Relaxed structures: Cd6S2SeTe3

A uniaxial stress strained Cd6S2SeTe3 along [0001]. Positive strain is tensile. The atoms and the rest of the lattice relaxed, so that the only stress is the imposed one.

Cd6S2SeTe3 (P3m1), relaxed in PBEsol (VASP):
{"group": "P3m1", "cell": {"a": 4.384, "c": 21.572}, "sites": [["Cd", "1a", 0, 0, 0.163], ["Cd", "1a", 0, 0, 0.492], ["Cd", "1a", 0, 0, 0.8213], ["Cd", "1b", "1/3", "2/3", 0.0029], ["Cd", "1b", "1/3", "2/3", 0.3445], ["Cd", "1b", "1/3", "2/3", 0.6738], ["S", "1a", 0, 0, 0.3751], ["S", "1a", 0, 0, 0.7044], ["Se", "1a", 0, 0, 0.041], ["Te", "1b", "1/3", "2/3", 0.214], ["Te", "1b", "1/3", "2/3", 0.5433], ["Te", "1b", "1/3", "2/3", 0.8726]]}

Cd6S2SeTe3 (P3m1), -1% uniaxial strain along [0001], relaxed in HSE06 (VASP):
{"group": "P3m1", "cell": {"a": 4.443, "c": 21.566}, "sites": [["Cd", "1a", 0, 0, 0.1635], ["Cd", "1a", 0, 0, 0.4926], ["Cd", "1a", 0, 0, 0.822], ["Cd", "1b", "1/3", "2/3", 0.0035], ["Cd", "1b", "1/3", "2/3", 0.3446], ["Cd", "1b", "1/3", "2/3", 0.6741], ["S", "1a", 0, 0, 0.3748], ["S", "1a", 0, 0, 0.7042], ["Se", "1a", 0, 0, 0.0406], ["Te", "1b", "1/3", "2/3", 0.2132], ["Te", "1b", "1/3", "2/3", 0.5427], ["Te", "1b", "1/3", "2/3", 0.8722]]}

Cd6S2SeTe3 (P3m1), -1% uniaxial strain along [0001], relaxed in PBEsol (VASP):
{"group": "P3m1", "cell": {"a": 4.398, "c": 21.356}, "sites": [["Cd", "1a", 0, 0, 0.1635], ["Cd", "1a", 0, 0, 0.4924], ["Cd", "1a", 0, 0, 0.8216], ["Cd", "1b", "1/3", "2/3", 0.0035], ["Cd", "1b", "1/3", "2/3", 0.3451], ["Cd", "1b", "1/3", "2/3", 0.6743], ["S", "1a", 0, 0, 0.3745], ["S", "1a", 0, 0, 0.7037], ["Se", "1a", 0, 0, 0.0406], ["Te", "1b", "1/3", "2/3", 0.2137], ["Te", "1b", "1/3", "2/3", 0.5429], ["Te", "1b", "1/3", "2/3", 0.8722]]}

Cd6S2SeTe3 (P3m1), -1% uniaxial strain along [0001], relaxed in r2SCAN (VASP):
{"group": "P3m1", "cell": {"a": 4.441, "c": 21.542}, "sites": [["Cd", "1a", 0, 0, 0.1634], ["Cd", "1a", 0, 0, 0.4925], ["Cd", "1a", 0, 0, 0.8218], ["Cd", "1b", "1/3", "2/3", 0.0036], ["Cd", "1b", "1/3", "2/3", 0.345], ["Cd", "1b", "1/3", "2/3", 0.6743], ["S", "1a", 0, 0, 0.3746], ["S", "1a", 0, 0, 0.7039], ["Se", "1a", 0, 0, 0.0405], ["Te", "1b", "1/3", "2/3", 0.2134], ["Te", "1b", "1/3", "2/3", 0.5428], ["Te", "1b", "1/3", "2/3", 0.8722]]}

Cd6S2SeTe3 (P3m1), +1% uniaxial strain along [0001], relaxed in HSE06 (VASP):
{"group": "P3m1", "cell": {"a": 4.416, "c": 22.001}, "sites": [["Cd", "1a", 0, 0, 0.1626], ["Cd", "1a", 0, 0, 0.4919], ["Cd", "1a", 0, 0, 0.8214], ["Cd", "1b", "1/3", "2/3", 0.0025], ["Cd", "1b", "1/3", "2/3", 0.3436], ["Cd", "1b", "1/3", "2/3", 0.6731], ["S", "1a", 0, 0, 0.3758], ["S", "1a", 0, 0, 0.7053], ["Se", "1a", 0, 0, 0.0415], ["Te", "1b", "1/3", "2/3", 0.2139], ["Te", "1b", "1/3", "2/3", 0.5434], ["Te", "1b", "1/3", "2/3", 0.873]]}

Cd6S2SeTe3 (P3m1), +1% uniaxial strain along [0001], relaxed in PBEsol (VASP):
{"group": "P3m1", "cell": {"a": 4.37, "c": 21.787}, "sites": [["Cd", "1a", 0, 0, 0.1626], ["Cd", "1a", 0, 0, 0.4917], ["Cd", "1a", 0, 0, 0.8209], ["Cd", "1b", "1/3", "2/3", 0.0024], ["Cd", "1b", "1/3", "2/3", 0.3441], ["Cd", "1b", "1/3", "2/3", 0.6733], ["S", "1a", 0, 0, 0.3756], ["S", "1a", 0, 0, 0.7049], ["Se", "1a", 0, 0, 0.0415], ["Te", "1b", "1/3", "2/3", 0.2144], ["Te", "1b", "1/3", "2/3", 0.5437], ["Te", "1b", "1/3", "2/3", 0.873]]}

Cd6S2SeTe3 (P3m1), +1% uniaxial strain along [0001], relaxed in r2SCAN (VASP):
{"group": "P3m1", "cell": {"a": 4.413, "c": 21.977}, "sites": [["Cd", "1a", 0, 0, 0.1626], ["Cd", "1a", 0, 0, 0.4918], ["Cd", "1a", 0, 0, 0.8212], ["Cd", "1b", "1/3", "2/3", 0.0025], ["Cd", "1b", "1/3", "2/3", 0.3438], ["Cd", "1b", "1/3", "2/3", 0.6732], ["S", "1a", 0, 0, 0.3757], ["S", "1a", 0, 0, 0.7051], ["Se", "1a", 0, 0, 0.0415], ["Te", "1b", "1/3", "2/3", 0.2141], ["Te", "1b", "1/3", "2/3", 0.5435], ["Te", "1b", "1/3", "2/3", 0.873]]}

Cd6S2SeTe3 (P3m1), +2% uniaxial strain along [0001], relaxed in HSE06 (VASP):
{"group": "P3m1", "cell": {"a": 4.404, "c": 22.219}, "sites": [["Cd", "1a", 0, 0, 0.1623], ["Cd", "1a", 0, 0, 0.4916], ["Cd", "1a", 0, 0, 0.8211], ["Cd", "1b", "1/3", "2/3", 0.002], ["Cd", "1b", "1/3", "2/3", 0.3431], ["Cd", "1b", "1/3", "2/3", 0.6726], ["S", "1a", 0, 0, 0.3763], ["S", "1a", 0, 0, 0.7058], ["Se", "1a", 0, 0, 0.0419], ["Te", "1b", "1/3", "2/3", 0.2142], ["Te", "1b", "1/3", "2/3", 0.5437], ["Te", "1b", "1/3", "2/3", 0.8733]]}

Cd6S2SeTe3 (P3m1), +2% uniaxial strain along [0001], relaxed in PBEsol (VASP):
{"group": "P3m1", "cell": {"a": 4.357, "c": 22.003}, "sites": [["Cd", "1a", 0, 0, 0.1621], ["Cd", "1a", 0, 0, 0.4912], ["Cd", "1a", 0, 0, 0.8205], ["Cd", "1b", "1/3", "2/3", 0.002], ["Cd", "1b", "1/3", "2/3", 0.3437], ["Cd", "1b", "1/3", "2/3", 0.6729], ["S", "1a", 0, 0, 0.3761], ["S", "1a", 0, 0, 0.7054], ["Se", "1a", 0, 0, 0.0419], ["Te", "1b", "1/3", "2/3", 0.2147], ["Te", "1b", "1/3", "2/3", 0.544], ["Te", "1b", "1/3", "2/3", 0.8734]]}

Cd6S2SeTe3 (P3m1), +2% uniaxial strain along [0001], relaxed in r2SCAN (VASP):
{"group": "P3m1", "cell": {"a": 4.4, "c": 22.195}, "sites": [["Cd", "1a", 0, 0, 0.1622], ["Cd", "1a", 0, 0, 0.4915], ["Cd", "1a", 0, 0, 0.8209], ["Cd", "1b", "1/3", "2/3", 0.002], ["Cd", "1b", "1/3", "2/3", 0.3433], ["Cd", "1b", "1/3", "2/3", 0.6727], ["S", "1a", 0, 0, 0.3762], ["S", "1a", 0, 0, 0.7056], ["Se", "1a", 0, 0, 0.0419], ["Te", "1b", "1/3", "2/3", 0.2144], ["Te", "1b", "1/3", "2/3", 0.5439], ["Te", "1b", "1/3", "2/3", 0.8733]]}

Cd6S2SeTe3 (P3m1), +2% uniaxial strain along [0001], other dimensions held, relaxed in HSE06 (VASP):
{"group": "P3m1", "cell": {"a": 4.429, "c": 22.219}, "sites": [["Cd", "1a", 0, 0, 0.1625], ["Cd", "1a", 0, 0, 0.4918], ["Cd", "1a", 0, 0, 0.8213], ["Cd", "1b", "1/3", "2/3", 0.0022], ["Cd", "1b", "1/3", "2/3", 0.3432], ["Cd", "1b", "1/3", "2/3", 0.6728], ["S", "1a", 0, 0, 0.3762], ["S", "1a", 0, 0, 0.7057], ["Se", "1a", 0, 0, 0.0417], ["Te", "1b", "1/3", "2/3", 0.2139], ["Te", "1b", "1/3", "2/3", 0.5435], ["Te", "1b", "1/3", "2/3", 0.873]]}

Cd6S2SeTe3 (P3m1), +2% uniaxial strain along [0001], other dimensions held, relaxed in PBEsol (VASP):
{"group": "P3m1", "cell": {"a": 4.384, "c": 22.003}, "sites": [["Cd", "1a", 0, 0, 0.1623], ["Cd", "1a", 0, 0, 0.4915], ["Cd", "1a", 0, 0, 0.8208], ["Cd", "1b", "1/3", "2/3", 0.0022], ["Cd", "1b", "1/3", "2/3", 0.3438], ["Cd", "1b", "1/3", "2/3", 0.6731], ["S", "1a", 0, 0, 0.376], ["S", "1a", 0, 0, 0.7053], ["Se", "1a", 0, 0, 0.0417], ["Te", "1b", "1/3", "2/3", 0.2144], ["Te", "1b", "1/3", "2/3", 0.5437], ["Te", "1b", "1/3", "2/3", 0.8731]]}

Cd6S2SeTe3 (P3m1), +2% uniaxial strain along [0001], other dimensions held, relaxed in r2SCAN (VASP):
{"group": "P3m1", "cell": {"a": 4.426, "c": 22.195}, "sites": [["Cd", "1a", 0, 0, 0.1624], ["Cd", "1a", 0, 0, 0.4917], ["Cd", "1a", 0, 0, 0.8211], ["Cd", "1b", "1/3", "2/3", 0.0022], ["Cd", "1b", "1/3", "2/3", 0.3435], ["Cd", "1b", "1/3", "2/3", 0.6729], ["S", "1a", 0, 0, 0.3761], ["S", "1a", 0, 0, 0.7055], ["Se", "1a", 0, 0, 0.0417], ["Te", "1b", "1/3", "2/3", 0.2141], ["Te", "1b", "1/3", "2/3", 0.5436], ["Te", "1b", "1/3", "2/3", 0.8731]]}
